Relaxed structures: LaPd6Cu6

One point defect at a time was put into LaPd6Cu6: Cu vacancy (site 2 of 2); Pd vacancy (site 1 of 3); Pd vacancy (site 2 of 3). The perfect cell has 26 atoms. Its lattice was held, and the atoms relaxed.

LaPd6Cu6 (C2/m), relaxed in r2SCAN:
{"group": "C2/m", "cell": {"a": 9.947, "b": 8.832, "c": 4.993, "beta": 120.13}, "sites": [["Cu", "4e", 0.25, 0.25, 0], ["Cu", "4f", 0.25, 0.25, 0.5], ["Cu", "4h", 0, 0.2393, 0.5], ["La", "2a", 0, 0, 0], ["Pd", "4g", 0, 0.3478, 0], ["Pd", "4i", 0.1558, 0.5, 0.6553], ["Pd", "4i", 0.1971, 0, 0.6973]]}

LaPd6Cu6 (C2/m), relaxed in PBEsol:
{"group": "C2/m", "cell": {"a": 9.867, "b": 8.781, "c": 4.946, "beta": 120.08}, "sites": [["Cu", "4e", 0.25, 0.25, 0], ["Cu", "4f", 0.25, 0.25, 0.5], ["Cu", "4h", 0, 0.2384, 0.5], ["La", "2a", 0, 0, 0], ["Pd", "4g", 0, 0.3488, 0], ["Pd", "4i", 0.1556, 0.5, 0.656], ["Pd", "4i", 0.197, 0, 0.6968]]}

A neutral Cu vacancy (site 2 of 2) in LaPd6Cu6 (C2/m), 26-atom cell, relaxed in r2SCAN:
25
Lattice="-2.4965 4.3015 4.4161 2.4965 -4.3015 4.4161 7.4895 4.3015 4.4161" pbc="T T T"
Cu 3.713 2.158 2.225
Pd 0.003 -0.001 3.064
Pd 2.487 -1.332 4.403
Pd 2.506 1.332 4.429
Pd 0.042 2.576 4.361
Pd 4.992 2.608 4.42
La 2.47 4.284 4.403
Pd 0.02 -0.006 5.756
Pd 4.99 0.001 5.768
Cu -0.022 4.333 6.531
Cu 4.988 4.301 6.526
Cu 1.28 -2.158 6.607
Cu 3.732 2.146 6.649
Cu -1.236 2.155 6.599
Cu 1.248 2.151 6.624
Cu 6.241 2.151 6.624
Cu 3.745 6.452 6.624
Cu 2.519 -0.032 6.718
Cu 7.494 0 6.723
Pd 2.477 4.308 7.492
La 0.027 0.018 8.845
Pd 7.491 1.694 8.828
Pd 4.972 2.959 8.844
Pd 5.014 5.644 8.82
Pd 2.455 1.725 8.888

A neutral Cu vacancy (site 2 of 2) in LaPd6Cu6 (C2/m), 26-atom cell, relaxed in PBEsol:
25
Lattice="-2.4731 4.2691 4.3905 2.4731 -4.2691 4.3905 7.4194 4.2691 4.3905" pbc="T T T"
Cu 3.668 2.146 2.215
Pd 0.007 0.001 3.056
Pd 0.043 2.558 4.337
Pd 2.466 -1.321 4.378
Pd 2.48 1.321 4.403
Pd 4.944 2.588 4.395
La 2.448 4.256 4.383
Pd 0.022 -0.008 5.714
Pd 4.939 -0.001 5.725
Cu -0.028 4.304 6.483
Cu 4.943 4.269 6.481
Cu 1.279 -2.146 6.565
Cu -1.224 2.139 6.561
Cu 1.237 2.135 6.586
Cu 3.697 2.13 6.61
Cu 6.183 2.135 6.586
Cu 3.71 6.404 6.586
Cu 2.501 -0.035 6.689
Cu 7.423 0 6.691
Pd 2.451 4.277 7.457
La 0.025 0.013 8.788
Pd 2.43 1.712 8.834
Pd 7.421 1.681 8.777
Pd 4.925 2.937 8.794
Pd 4.968 5.601 8.768

A neutral Pd vacancy (site 1 of 3) in LaPd6Cu6 (C2/m), 26-atom cell, relaxed in r2SCAN:
25
Lattice="-2.4965 4.3015 4.4161 2.4965 -4.3015 4.4161 7.4895 4.3015 4.4161" pbc="T T T"
Cu 1.243 -2.12 2.199
Cu 1.263 2.15 2.233
Cu 3.741 2.13 2.217
Pd -0.012 0.02 3.056
La 2.498 -4.206 4.416
Pd 2.506 1.114 4.416
Pd 0.012 2.584 4.416
Pd 4.975 2.595 4.416
La 2.498 4.279 4.416
Pd -0.012 0.02 5.776
Pd 5.008 -0.009 5.769
Cu 0.004 4.277 6.51
Cu 4.992 4.314 6.513
Cu 1.243 -2.12 6.633
Cu 1.263 2.15 6.599
Cu 3.741 2.13 6.615
Cu 6.24 2.166 6.625
Cu 2.501 -0.025 6.738
Cu 7.489 0.012 6.736
Pd 2.511 4.293 7.48
Pd 2.456 1.744 8.832
Pd 7.526 1.751 8.832
Pd 4.984 2.974 8.832
Pd 4.979 5.663 8.832
Cu 6.24 2.166 11.039

A neutral Pd vacancy (site 1 of 3) in LaPd6Cu6 (C2/m), 26-atom cell, relaxed in PBEsol:
25
Lattice="-2.4731 4.2691 4.3905 2.4731 -4.2691 4.3905 7.4194 4.2691 4.3905" pbc="T T T"
Cu 1.233 -2.103 2.191
Cu 1.25 2.136 2.216
Cu 3.706 2.115 2.205
La 2.475 -4.179 4.39
Pd 2.48 1.105 4.391
Pd 0.011 2.564 4.39
Pd 4.929 2.575 4.39
La 2.474 4.245 4.39
Pd 4.962 -0.008 5.726
Cu 0.003 4.249 6.462
Cu 4.946 4.281 6.466
Cu 1.233 -2.103 6.59
Cu 1.25 2.136 6.565
Cu 3.706 2.115 6.576
Cu 6.182 2.149 6.586
Cu 2.476 -0.02 6.709
Cu 7.419 0.012 6.705
Pd 2.489 4.261 7.446
Pd 7.406 4.29 7.439
Pd 2.437 1.727 8.781
Pd 7.451 1.733 8.781
Pd 4.938 2.952 8.781
Pd 4.936 5.618 8.781
Pd 7.406 4.29 10.123
Cu 6.182 2.149 10.976

A neutral Pd vacancy (site 2 of 3) in LaPd6Cu6 (C2/m), 26-atom cell, relaxed in r2SCAN:
25
Lattice="-2.4965 4.3015 4.4161 2.4965 -4.3015 4.4161 7.4895 4.3015 4.4161" pbc="T T T"
Cu -1.214 2.147 2.239
Cu 1.207 2.171 2.24
Pd 0.011 -0.017 3.072
Pd 2.482 -1.338 4.416
Pd 2.411 1.381 4.416
Pd 5 2.615 4.416
La -2.409 4.245 4.416
La 2.414 4.268 4.416
Pd 0.011 -0.017 5.76
Pd 4.98 0.007 5.774
Cu 5.009 4.297 6.524
Cu 6.232 -2.137 6.629
Cu -1.214 2.147 6.593
Cu 6.255 2.137 6.625
Cu 1.207 2.171 6.592
Cu 3.736 2.164 6.619
Cu -0.013 4.333 6.582
Cu 3.758 6.438 6.624
Cu 2.483 0.032 6.666
Cu 7.506 -0.005 6.724
Pd 2.484 4.309 7.474
Pd 7.505 1.639 8.832
Pd 2.484 1.74 8.832
Pd 5.012 2.948 8.832
Pd 5.063 5.639 8.832

A neutral Pd vacancy (site 2 of 3) in LaPd6Cu6 (C2/m), 26-atom cell, relaxed in PBEsol:
25
Lattice="-2.4731 4.2691 4.3905 2.4731 -4.2691 4.3905 7.4194 4.2691 4.3905" pbc="T T T"
Cu -1.204 2.132 2.234
Cu 1.198 2.155 2.236
Pd 0.011 -0.018 3.064
Pd 2.458 -1.33 4.39
Pd 2.402 1.36 4.391
Pd 4.953 2.597 4.39
La -2.39 4.217 4.39
La 2.394 4.235 4.39
Pd 0.011 -0.018 5.717
Pd 4.933 0.007 5.731
Cu -1.204 2.132 6.547
Cu 1.198 2.155 6.545
Cu -0.014 4.299 6.527
Cu 4.962 4.265 6.48
Cu 6.174 -2.121 6.59
Cu 2.459 0.03 6.645
Cu 3.701 2.148 6.582
Cu 6.196 2.121 6.586
Cu 3.723 6.39 6.585
Cu 7.436 -0.004 6.692
Pd 2.459 4.277 7.441
Pd 7.436 1.632 8.781
Pd 2.459 1.733 8.781
Pd 4.965 2.926 8.781
Pd 5.005 5.591 8.781
